Crystal record: AlB4As5 (R3m)

AlB4As5 was modelled from AlB4N5 (R3m; itself made from BN by substitution) by replacing N by As.

How was it computed?
VASP relaxed the cell in PBE, with PBE PAW potentials (B, Al, As), a 520 eV cutoff, Gaussian smearing of 0.1 eV. A copy was also relaxed with the machine-learned potential PET-MAD-S 1.6.

Computing times, on virtual CPUs of a shared server
Method | k-points | One run
PBE (VASP) | 10×10×10 | 3.9 min on 2 CPUs
PET-MAD-S 1.6 | n/a | under 1 s on 1 CPU
One run is the wall time to compute the 10-atom cell from scratch, at fixed geometry with those k-points, plus any analysis of its bands, orbitals and charges, which differs between methods.

The density of states is a broadened average over interpolated bands, and can be 20% or more from the value at the Fermi level itself.

Where are the atoms?
The crystal is trigonal (R3m). Its primitive cell in fractional coordinates:
a, b, c = 3.512, 3.512, 14.816 Å; α, β, γ = 96.81°, 96.81°, 60°
B 0.5943 0.5943 0.7828
B 0.1984 0.1984 0.5951
B 0.8023 0.8023 0.4068
B 0.4062 0.4062 0.2186
As 0.6417 0.6417 0.925
As 0.2458 0.2458 0.7374
As 0.8497 0.8497 0.5491
As 0.4536 0.4536 0.3609
As 0.0573 0.0573 0.172
Al 0.0008 0.0008 0.0024

What does the calculation predict?
Property | PBE | PET-MAD-S 1.6
Formation energy (eV/atom) | 0.033 | −0.059
Volume per atom (Å³) | 15.68 | 15.35
Bulk modulus (GPa) | n/a | 109
Density of states at E_F (states/eV per atom) | 0.06 | n/a

It has no band gap in PBE.

What is known of its stability?
At 0 K, PET-MAD-S 1.6 finds no imaginary vibration in a supercell of 40 atoms. In PBE it is unstable against its elements.